Relaxed structures: Pd2Au6Al

Films of Pd2Au6Al with (100) faces were cut to different thicknesses. Each has the bulk's composition, and bare surfaces. Indices refer to the conventional cell of the ordered crystal (C2/m). The in-plane lattice was held at the bulk's, and all atoms relaxed.

Pd2Au6Al (C2/m), relaxed in r2SCAN:
{"group": "C2/m", "cell": {"a": 14.324, "b": 2.935, "c": 7.184, "beta": 99.82}, "sites": [["Al", "2a", 0, 0, 0], ["Au", "4i", 0.1038, 0, 0.6251], ["Au", "4i", 0.1564, 0.5, 0.9775], ["Au", "4i", 0.2219, 0, 0.3243], ["Pd", "4i", 0.0486, 0.5, 0.2828]]}

The (100) surface of Pd2Au6Al (C2/m), 7.0 Å film, relaxed in r2SCAN:
9
Lattice="2.9351 0 0 0 7.184 0 0 0 19.2478" pbc="T T F"
Au 1.468 2.632 6.914
Au 0 0.355 7.451
Au 1.468 5.193 7.804
Pd 0 3.193 9.259
Al 1.468 1.15 9.624
Pd 0 6.292 9.989
Au 1.468 4.292 11.444
Au 0 1.946 11.797
Au 1.468 6.853 12.334

The (100) surface of Pd2Au6Al (C2/m), 7.0 Å film, relaxed in PBEsol:
9
Lattice="2.9095 0 0 0 7.0825 0 0 0 19.2478" pbc="T T F"
Au 1.455 2.607 6.924
Au 0 0.357 7.454
Au 1.455 5.135 7.817
Pd 0 3.175 9.253
Al 1.455 1.134 9.624
Pd 0 6.176 9.995
Au 1.455 4.216 11.43
Au 0 1.912 11.794
Au 1.455 6.744 12.324

The (100) surface of Pd2Au6Al (C2/m), 14.1 Å film, relaxed in r2SCAN:
18
Lattice="2.9351 0 0 0 7.184 0 0 0 26.2819" pbc="T T F"
Au 1.468 2.661 6.728
Au 0 0.38 7.474
Au 1.468 5.195 7.91
Pd 0 3.046 9.083
Al 1.468 1.071 9.631
Pd 0 6.28 10.13
Au 1.468 4.039 11.212
Au 0 1.625 11.81
Au 1.468 6.49 12.617
Au 0 4.145 13.665
Au 1.468 1.826 14.472
Au 0 6.597 15.07
Pd 1.468 4.355 16.151
Al 0 2.38 16.651
Pd 1.468 0.405 17.199
Au 0 5.441 18.372
Au 1.468 3.071 18.808
Au 0 0.791 19.554

The (100) surface of Pd2Au6Al (C2/m), 14.1 Å film, relaxed in PBEsol:
18
Lattice="2.9095 0 0 0 7.0825 0 0 0 26.2819" pbc="T T F"
Au 1.455 2.701 6.753
Au 0 0.445 7.476
Au 1.455 5.203 7.941
Pd 0 3.082 9.088
Al 1.455 1.1 9.636
Pd 0 6.209 10.167
Au 1.455 3.995 11.225
Au 0 1.618 11.826
Au 1.455 6.412 12.634
Au 0 4.073 13.648
Au 1.455 1.785 14.456
Au 0 6.49 15.057
Pd 1.455 4.276 16.115
Al 0 2.303 16.646
Pd 1.455 0.321 17.194
Au 0 5.282 18.341
Au 1.455 2.958 18.806
Au 0 0.702 19.529

The (100) surface of Pd2Au6Al (C2/m), 21.1 Å film, relaxed in r2SCAN:
27
Lattice="2.9351 0 0 0 7.184 0 0 0 33.3159" pbc="T T F"
Au 1.468 2.709 6.73
Au 0 0.407 7.405
Au 1.468 5.248 7.906
Pd 0 3.103 9.074
Al 1.468 1.112 9.544
Pd 0 6.356 10.14
Au 1.468 4.12 11.184
Au 0 1.669 11.738
Au 1.468 6.552 12.658
Au 0 4.133 13.595
Au 1.468 1.778 14.427
Au 0 6.552 15.142
Pd 1.468 4.231 16.022
Al 0 2.301 16.658
Pd 1.468 0.37 17.294
Au 0 5.234 18.174
Au 1.468 2.823 18.889
Au 0 0.468 19.721
Au 1.468 5.234 20.658
Au 0 2.932 21.578
Au 1.468 0.481 22.132
Pd 0 5.43 23.176
Al 1.468 3.489 23.772
Pd 0 1.498 24.242
Au 1.468 6.537 25.41
Au 0 4.194 25.911
Au 1.468 1.892 26.586

The (100) surface of Pd2Au6Al (C2/m), 21.1 Å film, relaxed in PBEsol:
27
Lattice="2.9095 0 0 0 7.0825 0 0 0 33.3159" pbc="T T F"
Au 1.455 2.732 6.768
Au 0 0.452 7.407
Au 1.455 5.236 7.958
Pd 0 3.113 9.096
Al 1.455 1.113 9.558
Pd 0 6.264 10.191
Au 1.455 4.062 11.212
Au 0 1.658 11.763
Au 1.455 6.472 12.684
Au 0 4.095 13.601
Au 1.455 1.776 14.415
Au 0 6.495 15.144
Pd 1.455 4.205 16.008
Al 0 2.268 16.658
Pd 1.455 0.331 17.308
Au 0 5.124 18.172
Au 1.455 2.761 18.901
Au 0 0.441 19.715
Au 1.455 5.147 20.632
Au 0 2.879 21.553
Au 1.455 0.475 22.104
Pd 0 5.355 23.125
Al 1.455 3.423 23.758
Pd 0 1.423 24.22
Au 1.455 6.384 25.358
Au 0 4.085 25.908
Au 1.455 1.805 26.548
